Crystal record: Ce3YAg8In4 (Pm-3m)

This crystal was modelled from CeAg2In (Fm-3m) by replacing 25% of the Ce by Y in an ordered pattern.

How was it computed?
GPAW relaxed the cell in PBEsol, with GPAW's PBE PAW data sets, plane waves to 550 eV, Gaussian smearing of 0.1 eV. A copy was also relaxed with the machine-learned potential PET-OMat-S.

Computing times, on virtual CPUs of a shared Intel Xeon server
Method | k-points | One run
PBEsol (GPAW) | 5×5×5 | 4.3 min on 8 CPUs
PET-OMat-S | n/a | under 1 s on 1 CPU
One run is the wall time to compute the 16-atom cell from scratch, at fixed geometry with those k-points, plus any analysis of its bands, orbitals and charges, which differs between methods.

The spins were started parallel, and another order may lie lower.

Where are the atoms?
The crystal is cubic (Pm-3m). Its primitive cell in fractional coordinates:
a, b, c = 6.967, 6.967, 6.967 Å; α, β, γ = 90°, 90°, 90°
Ag 0.2463 0.2463 0.2463
Ag 0.2463 0.7537 0.7537
Ag 0.7537 0.2463 0.7537
Ag 0.7537 0.7537 0.2463
Ag 0.7537 0.7537 0.7537
Ag 0.7537 0.2463 0.2463
Ag 0.2463 0.7537 0.2463
Ag 0.2463 0.2463 0.7537
In 0.5 0.5 0.5
In 0.5 0 0
In 0 0.5 0
In 0 0 0.5
Y 0 0 0
Ce 0 0.5 0.5
Ce 0.5 0 0.5
Ce 0.5 0.5 0

What does the calculation predict?
Method | Formation energy (eV/atom) | Spin moment per atom (μB) | Volume per atom (Å³) | Bulk modulus (GPa)
PBEsol | −0.300 | 0.11 | 21.14 | n/a
PET-OMat-S | −0.310 | n/a | 22.37 | 65

It has no band gap in PBEsol.

What is known of its stability?
At 0 K, PET-OMat-S finds no imaginary vibration at the zone centre. Its PBEsol energy of mixing from CeAg2In and YAg2In in the Fm-3m structure is +5 meV/atom.